Relaxed structures: Co3Sn2S2

One point defect at a time was put into Co3Sn2S2: S vacancy; Sn vacancy (6-fold site). The perfect cell has 28 atoms. Its lattice was held, and the atoms relaxed.

Co3Sn2S2 (R-3m), spin-polarized, relaxed in r2SCAN (VASP):
{"group": "R-3m", "cell": {"a": 5.361, "c": 13.024}, "sites": [["Co", "9d", 0, 0.5, 0.5], ["S", "6c", 0, 0, 0.2805], ["Sn", "3a", 0, 0, 0], ["Sn", "3b", 0, 0, 0.5]]}

A neutral S vacancy in Co3Sn2S2 (R-3m), 28-atom cell, spin-polarized, relaxed in r2SCAN (VASP):
{"group": "R3m", "cell": {"a": 10.722, "c": 13.024}, "sites": [["Co", "9b", 0.0757, 0.1514, 0.1666], ["Co", "9b", 0.1695, 0.0847, 0.8302], ["Co", "18c", 0.0838, 0.4145, 0.166], ["S", "3a", 0, 0, 0.7177], ["S", "9b", 0.002, 0.501, 0.2792], ["S", "9b", 0.0055, 0.5027, 0.7186], ["Sn", "3a", 0, 0, 0.5103], ["Sn", "3a", 0, 0, 0.9917], ["Sn", "9b", 0.0017, 0.5008, 0.5055], ["Sn", "9b", 0.012, 0.506, 0.0007]]}

A neutral Sn vacancy (6-fold site) in Co3Sn2S2 (R-3m), 28-atom cell, spin-polarized, relaxed in r2SCAN (VASP):
{"group": "R-3m", "cell": {"a": 10.722, "c": 13.024}, "sites": [["Co", "18g", 0, 0.2499, 0.5], ["Co", "18h", 0.0855, 0.171, 0.1785], ["S", "6c", 0, 0, 0.2852], ["S", "18h", 0.0103, 0.5051, 0.7216], ["Sn", "3b", 0, 0, 0.5], ["Sn", "9d", 0, 0.5, 0.5], ["Sn", "9e", 0, 0.5, 0]]}

A neutral Sn vacancy (6-fold site) in Co3Sn2S2 (R-3m), 28-atom cell, spin-polarized, relaxed in PBEsol (VASP):
{"group": "R-3m", "cell": {"a": 10.581, "c": 12.979}, "sites": [["Co", "18g", 0, 0.2498, 0.5], ["Co", "18h", 0.0853, 0.1706, 0.1786], ["S", "6c", 0, 0, 0.2867], ["S", "18h", 0.0115, 0.5057, 0.7209], ["Sn", "3b", 0, 0, 0.5], ["Sn", "9d", 0, 0.5, 0.5], ["Sn", "9e", 0, 0.5, 0]]}
